Relaxed structures: WSSe

One point defect at a time was put into WSSe: S vacancy; S-on-Se antisite. The perfect cell has 36 atoms. Its lattice was held, and the atoms relaxed.

A neutral S vacancy in WSSe (R3m), 36-atom cell, relaxed in PBE+D3(BJ) (VASP):
35
Lattice="6.4401 -1.8591 6.2076 -1.61 -6.5068 -6.2076 8.0501 -0.9295 -6.2076" pbc="T T T"
S 3.214 -5.581 -7.848
S 6.453 -5.586 -7.837
W 1.613 -6.505 -6.299
W 4.824 -6.519 -6.313
W 8.059 -6.509 -6.291
W 6.442 -3.717 -6.307
Se 8.042 -8.371 -4.578
Se 11.264 -8.354 -4.552
Se 0.018 -5.561 -4.56
Se 3.23 -5.571 -4.596
Se 6.427 -5.577 -4.59
Se 9.667 -5.588 -4.552
Se 4.823 -2.8 -4.59
Se 8.047 -2.79 -4.575
S 3.258 -7.366 -1.588
S 6.407 -7.378 -1.6
S 1.69 -4.65 -1.588
S 7.964 -4.652 -1.608
S 11.269 -4.632 -1.629
S 3.254 -1.917 -1.6
S 6.394 -1.932 -1.608
S 9.649 -1.866 -1.617
S 0.025 -1.845 -1.605
W 4.836 -8.341 -0.065
W 9.647 -5.576 -0.105
W 1.635 -2.796 -0.065
W 8.024 -2.803 -0.079
W 11.273 -2.779 -0.083
W 3.288 -5.538 -0.017
W 6.37 -5.541 -0.032
W 4.826 -2.867 -0.032
Se 8.041 -4.664 1.639
Se 3.243 -1.852 1.648
Se 6.421 -1.859 1.639
Se 4.835 -4.645 1.734

A neutral S-on-Se antisite in WSSe (R3m), 36-atom cell, relaxed in PBE+D3(BJ) (VASP):
36
Lattice="6.4401 -1.8591 6.2076 -1.61 -6.5068 -6.2076 8.0501 -0.9295 -6.2076" pbc="T T T"
S 6.441 -5.577 -7.851
S 3.222 -5.577 -7.813
W 1.614 -6.506 -6.273
W 4.849 -6.496 -6.284
W 8.032 -6.497 -6.283
W 6.44 -3.739 -6.283
S 6.44 -5.577 -4.73
Se 8.043 -8.353 -4.557
Se 11.268 -8.367 -4.553
Se 0.002 -5.581 -4.553
Se 3.237 -5.578 -4.558
Se 9.643 -5.578 -4.557
Se 4.837 -2.801 -4.557
Se 8.041 -2.803 -4.557
S 3.219 -7.437 -1.599
S 6.439 -7.435 -1.602
S 8.045 -4.651 -1.606
S 1.61 -4.648 -1.605
S 4.831 -4.649 -1.602
S 11.27 -4.647 -1.604
S -0.001 -1.859 -1.605
S 3.222 -1.858 -1.603
S 6.441 -1.858 -1.605
S 9.661 -1.86 -1.604
W 3.217 -5.576 -0.063
W 6.439 -5.578 -0.063
W 9.66 -5.577 -0.069
W 1.609 -2.789 -0.068
W 4.832 -2.786 -0.065
W 8.05 -2.789 -0.069
W 11.269 -2.789 -0.062
Se 6.448 -1.844 1.649
Se 4.828 -4.644 1.654
Se 8.052 -4.646 1.653
Se 3.22 -1.859 1.653
W 6.439 -1.862 6.145
